Relaxed structures: NiS6F2

In NiS6F2, a fraction x of the S atoms was replaced by Se. Every composition used one cell of 9 atoms with 6 of these sites, and the atoms and the lattice relaxed.

NiS6F2 (P-1), relaxed in LDA (SIESTA):
{"group": "P-1", "cell": {"a": 3.713, "b": 6.65, "c": 6.653, "alpha": 112.31, "beta": 98.07, "gamma": 98.0}, "sites": [["F", "2i", 0.0003, 0.1628, 0.8371], ["Ni", "1a", 0, 0, 0], ["S", "2i", 0.3152, 0.5246, 0.2241], ["S", "2i", 0.3153, 0.2242, 0.5247], ["S", "2i", 0.4953, 0.2299, 0.23]]}

NiSeS5F2 (P1), relaxed in LDA (SIESTA):
9
Lattice="3.718 0.0094 0.4445 0.8873 6.6446 0.2001 2.0246 2.6303 6.4437" pbc="T T T"
Ni 3.698 0.035 0.47
F 3.576 1.553 1.438
Se 1.187 3.684 1.484
S 2.156 5.812 1.742
S 1.961 2.688 3.292
S 4.688 6.527 3.877
S 4.532 3.552 5.315
S 5.431 5.532 5.452
F 3.009 7.764 5.729

NiSe4S2F2 (Cm), relaxed in LDA (SIESTA):
{"group": "Cm", "cell": {"a": 7.884, "b": 11.277, "c": 3.833, "beta": 103.34}, "sites": [["F", "4b", 0.4957, 0.3398, 0.9949], ["Ni", "2a", 0.0003, 0, 0.9951], ["S", "4b", 0.3744, 0.155, 0.3193], ["Se", "2a", 0.2208, 0, 0.5232], ["Se", "2a", 0.2868, 0.5, 0.4655], ["Se", "4b", 0.1259, 0.3349, 0.6939]]}

NiSe6F2 (C2/m), relaxed in LDA (SIESTA):
{"group": "C2/m", "cell": {"a": 8.068, "b": 11.436, "c": 3.87, "beta": 102.59}, "sites": [["F", "4g", 0, 0.1587, 0], ["Ni", "2a", 0, 0, 0], ["Se", "4i", 0.209, 0, 0.5248], ["Se", "8j", 0.1296, 0.3389, 0.6997]]}
